Relaxed structures: Zr4PtZn

Biaxial strain was applied to Zr4PtZn in the (001) plane. Positive strain is tensile. Indices refer to the conventional cell of the ordered crystal (C2/m). On the tetragonal axes of the simpler crystal in which Zn and Pt aren't told apart, (001) is of the type {101}. The atoms and the rest of the lattice relaxed, so that the only stress is the imposed one.

Zr4PtZn (C2/m), -1% biaxial strain in the (001) plane, relaxed in PBEsol (VASP):
{"group": "C2/m", "cell": {"a": 11.205, "b": 3.279, "c": 6.588, "beta": 106.4}, "sites": [["Pt", "2c", 0, 0, 0.5], ["Zn", "2a", 0, 0, 0], ["Zr", "4i", 0.1551, 0.5, 0.3296], ["Zr", "4i", 0.1572, 0.5, 0.8293]]}

Zr4PtZn (C2/m), +1% biaxial strain in the (001) plane, relaxed in PBEsol (VASP):
{"group": "C2/m", "cell": {"a": 11.431, "b": 3.346, "c": 6.467, "beta": 106.39}, "sites": [["Pt", "2c", 0, 0, 0.5], ["Zn", "2a", 0, 0, 0], ["Zr", "4i", 0.1547, 0.5, 0.329], ["Zr", "4i", 0.157, 0.5, 0.8285]]}

Zr4PtZn (C2/m), +2% biaxial strain in the (001) plane, relaxed in PBEsol (VASP):
{"group": "C2/m", "cell": {"a": 11.545, "b": 3.379, "c": 6.411, "beta": 106.44}, "sites": [["Pt", "2c", 0, 0, 0.5], ["Zn", "2a", 0, 0, 0], ["Zr", "4i", 0.1545, 0.5, 0.3286], ["Zr", "4i", 0.1569, 0.5, 0.8279]]}

Zr4PtZn (C2/m), +2% biaxial strain in the (001) plane, other dimensions held, relaxed in PBEsol (VASP):
{"group": "C2/m", "cell": {"a": 11.544, "b": 3.379, "c": 6.536, "beta": 106.69}, "sites": [["Pt", "2c", 0, 0, 0.5], ["Zn", "2a", 0, 0, 0], ["Zr", "4i", 0.1544, 0.5, 0.3294], ["Zr", "4i", 0.1571, 0.5, 0.8275]]}
